BaCa3Zn4Sn4 (C2/m)

This crystal was built from BaZnSn (P63/mmc) by replacing 75% of the Ba by Ca in an ordered pattern.

Method
VASP relaxed the cell in PBEsol, with PBE PAW potentials (Ca_sv, Zn, Sn_d, Ba_sv_GW), a 520 eV cutoff, Gaussian smearing of 0.1 eV. That geometry also served for r2SCAN (GPAW). A copy was also relaxed with the machine-learned potential PET-OMat-S.

Computing times, on virtual CPUs of a shared Intel Xeon server
Method | k-points | One run
PBEsol (VASP) | 6×6×6 | not given
r2SCAN (GPAW) | 6×6×6 | 38 min on 8 CPUs
PET-OMat-S | n/a | under 1 s on 1 CPU
One run is the wall time to compute the 12-atom cell from scratch, at fixed geometry with those k-points, plus any analysis of its bands, orbitals and charges, which differs between methods.

A machine-learned potential finds that this structure, once disturbed, distorts and gains at least 8 meV per atom. The density of states is a broadened average over interpolated bands, and can be 20% or more from the value at the Fermi level itself.

Structure
The crystal is monoclinic (C2/m). Its primitive cell in POSCAR format:
BaCa3Zn4Sn4
1.0
-4.6404 0 0
0 7.9421 0.047
-2.3202 -4.0249 -8.2148
Zn Sn Ca Ba
4 4 3 1
Direct
0.1117 0.2169 0.7765
0.5868 0.7423 0.8265
0.9132 0.7577 0.1735
0.3883 0.2831 0.2235
0.386 0.9438 0.228
0.8771 0.4674 0.2457
0.6229 0.0326 0.7543
0.114 0.5562 0.772
0.9994 0.014 0.0013
0.5006 0.486 0.9987
0.25 0.75 0.5
0.75 0.25 0.5

Stability
At 0 K, PET-OMat-S finds a vibration that is very soft or unstable.

Properties
Method | Formation energy (eV/atom) | Volume per atom (Å³) | Bulk modulus (GPa) | Density of states within 0.4 eV of E_F (states/eV per atom)
PBEsol | −0.518 | 25.16 | n/a | 0.28
PET-OMat-S | −0.488 | 26.81 | 39 | n/a
r2SCAN | n/a | n/a | n/a | 0.21

It has no band gap in PBEsol.